Relaxed structures: Ti2WRu

One point defect at a time was put into Ti2WRu: W vacancy; Ru-on-W antisite. The perfect cell has 32 atoms. Its lattice was held, and the atoms relaxed.

Ti2WRu (P4/mmm), relaxed in r2SCAN+D3(BJ):
{"group": "P4/mmm", "cell": {"a": 3.076, "c": 6.296}, "sites": [["Ru", "1d", 0.5, 0.5, 0.5], ["Ti", "2g", 0, 0, 0.2587], ["W", "1c", 0.5, 0.5, 0]]}

A neutral W vacancy in Ti2WRu (P4/mmm), 32-atom cell, relaxed in r2SCAN:
{"group": "I4/mmm", "cell": {"a": 8.745, "c": 12.664}, "sites": [["Ru", "4d", 0, 0.5, 0.25], ["Ru", "4e", 0, 0, 0.2503], ["Ru", "8f", 0.25, 0.25, 0.25], ["Ti", "16n", 0, 0.2439, 0.1249], ["Ti", "16n", 0, 0.2528, 0.3681], ["W", "2b", 0, 0, 0.5], ["W", "4c", 0, 0.5, 0], ["W", "8h", 0.2428, 0.2428, 0.5]]}

A neutral W vacancy in Ti2WRu (P4/mmm), 32-atom cell, relaxed in PBEsol:
{"group": "I4/mmm", "cell": {"a": 8.693, "c": 12.546}, "sites": [["Ru", "4d", 0, 0.5, 0.25], ["Ru", "4e", 0, 0, 0.251], ["Ru", "8f", 0.25, 0.25, 0.25], ["Ti", "16n", 0, 0.2439, 0.1254], ["Ti", "16n", 0, 0.2523, 0.3694], ["W", "2b", 0, 0, 0.5], ["W", "4c", 0, 0.5, 0], ["W", "8h", 0.2444, 0.2444, 0.5]]}

A neutral W vacancy in Ti2WRu (P4/mmm), 32-atom cell, relaxed in r2SCAN+D3(BJ):
{"group": "I4/mmm", "cell": {"a": 8.7, "c": 12.592}, "sites": [["Ru", "4d", 0, 0.5, 0.25], ["Ru", "4e", 0, 0, 0.2504], ["Ru", "8f", 0.25, 0.25, 0.25], ["Ti", "16n", 0, 0.2433, 0.1247], ["Ti", "16n", 0, 0.2529, 0.3682], ["W", "2b", 0, 0, 0.5], ["W", "4c", 0, 0.5, 0], ["W", "8h", 0.2431, 0.2431, 0.5]]}

A neutral Ru-on-W antisite in Ti2WRu (P4/mmm), 32-atom cell, relaxed in r2SCAN:
{"group": "I4/mmm", "cell": {"a": 8.745, "c": 12.664}, "sites": [["Ru", "2a", 0, 0, 0], ["Ru", "4d", 0, 0.5, 0.25], ["Ru", "4e", 0, 0, 0.2488], ["Ru", "8f", 0.25, 0.25, 0.25], ["Ti", "16n", 0, 0.2476, 0.1267], ["Ti", "16n", 0, 0.2509, 0.3695], ["W", "2b", 0, 0, 0.5], ["W", "4c", 0, 0.5, 0], ["W", "8h", 0.2461, 0.2461, 0.5]]}

A neutral Ru-on-W antisite in Ti2WRu (P4/mmm), 32-atom cell, relaxed in PBEsol:
{"group": "I4/mmm", "cell": {"a": 8.693, "c": 12.546}, "sites": [["Ru", "2a", 0, 0, 0], ["Ru", "4d", 0, 0.5, 0.25], ["Ru", "4e", 0, 0, 0.249], ["Ru", "8f", 0.25, 0.25, 0.25], ["Ti", "16n", 0, 0.2476, 0.1267], ["Ti", "16n", 0, 0.2508, 0.3701], ["W", "2b", 0, 0, 0.5], ["W", "4c", 0, 0.5, 0], ["W", "8h", 0.2468, 0.2468, 0.5]]}

A neutral Ru-on-W antisite in Ti2WRu (P4/mmm), 32-atom cell, relaxed in r2SCAN+D3(BJ):
{"group": "I4/mmm", "cell": {"a": 8.7, "c": 12.592}, "sites": [["Ru", "2a", 0, 0, 0], ["Ru", "4d", 0, 0.5, 0.25], ["Ru", "4e", 0, 0, 0.2488], ["Ru", "8f", 0.25, 0.25, 0.25], ["Ti", "16n", 0, 0.2476, 0.1267], ["Ti", "16n", 0, 0.2509, 0.3696], ["W", "2b", 0, 0, 0.5], ["W", "4c", 0, 0.5, 0], ["W", "8h", 0.2462, 0.2462, 0.5]]}
